Relaxed structures: Y2TeO6

One point defect at a time was put into Y2TeO6: Y vacancy; Te interstitial; H interstitial. The perfect cell has 36 atoms. Its lattice was held, and the atoms relaxed.

A neutral Y vacancy in Y2TeO6 (R-3), 36-atom cell, spin-polarized, relaxed in PBEsol (VASP):
{"group": "R3", "cell": {"a": 11.926, "c": 15.033}, "sites": [["O", "9b", 0.0212, 0.2274, 0.407], ["O", "9b", 0.0282, 0.631, 0.0829], ["O", "9b", 0.034, 0.138, 0.0847], ["O", "9b", 0.051, 0.8595, 0.254], ["O", "9b", 0.0629, 0.3615, 0.2437], ["O", "9b", 0.132, 0.6903, 0.2526], ["O", "9b", 0.1504, 0.1166, 0.9345], ["O", "9b", 0.1606, 0.4507, 0.4143], ["Te", "3a", 0, 0, 0.9979], ["Te", "9b", 0.0007, 0.5018, 0.9953], ["Y", "3a", 0, 0, 0.2028], ["Y", "9b", 0.0048, 0.5082, 0.7916], ["Y", "9b", 0.168, 0.3418, 0.5407]]}

A neutral Te interstitial in Y2TeO6 (R-3), 36-atom cell, relaxed in PBEsol (VASP):
37
Lattice="0 6.8852 5.0111 -5.9628 -3.4426 5.0111 5.9628 -3.4426 5.0111" pbc="T T T"
Y -0.013 0.056 3.071
O 0.603 -1.9 3.801
O 1.562 1.303 3.794
O -1.933 0.638 3.859
Te 5.913 -3.429 5.012
Te 0.091 -3.296 4.972
Te 2.993 1.672 5.023
Te -2.99 1.697 5.087
O -4.675 -2.778 6.199
O 4.745 -2.474 6.201
O -0.89 -2.221 6.236
O 2.552 0.218 6.225
O 1.875 2.694 6.215
O 1.508 -3.2 6.265
O -3.373 0.258 6.291
O -1.524 2.086 6.28
O -0.23 5.445 6.265
Y 0 3.427 6.932
Y -2.927 -1.778 6.955
Y 2.938 -1.736 7.012
Y 0.01 -3.428 8.118
Y 2.949 1.667 8.092
Y -2.929 1.734 8.217
O 0.237 -5.455 8.746
O -2.552 -0.332 8.81
O -4.884 2.439 8.825
O 1.041 2.389 8.819
O -1.394 3.254 8.776
O -1.879 -2.808 8.861
O 1.509 -2.123 8.881
O 3.36 -0.299 8.868
O 4.511 2.888 8.864
O -0.475 2.038 11.175
O -1.526 -1.46 11.279
O 1.922 -0.648 11.279
Te -2.537 1.856 11.406
Y -0.035 -0.086 11.991

A neutral H interstitial in Y2TeO6 (R-3), 36-atom cell, spin-polarized, relaxed in PBEsol (VASP):
37
Lattice="0 6.8852 5.0111 -5.9628 -3.4426 5.0111 5.9628 -3.4426 5.0111" pbc="T T T"
Y -0.065 0.12 3.027
O 0.85 -1.838 3.529
H 1.819 -1.876 3.65
O -2.019 0.598 3.821
O 1.451 1.413 3.809
Te 2.938 1.712 5.021
O -4.576 -3.036 6.211
O 4.839 -2.333 6.203
O 2.474 0.253 6.218
O -1.533 2.046 6.212
O 1.933 2.823 6.227
O -0.514 5.455 6.219
O -3.457 0.292 6.272
O 1.471 -3.224 6.374
O -1.071 -2.349 6.356
Y -0.03 3.435 6.905
Y -3.02 -1.708 6.962
Y 2.902 -1.741 6.987
Y -0.053 -3.439 8.144
Y -2.993 1.747 8.119
Y 2.934 1.674 8.087
O 0.981 2.284 8.736
O -1.504 3.245 8.692
O 0.351 -5.463 8.793
O -2.042 -2.864 8.83
O -2.569 -0.279 8.831
O 3.373 -0.305 8.823
O -4.966 2.337 8.832
O 4.43 3.076 8.8
O 1.439 -2.057 8.881
Te 5.892 3.437 10.013
Te 2.934 -1.729 10.054
Te -0.041 3.358 10.084
O -1.546 -1.431 11.24
O -0.576 1.917 11.226
O 1.933 -0.613 11.274
Y -0.045 -0.045 11.957
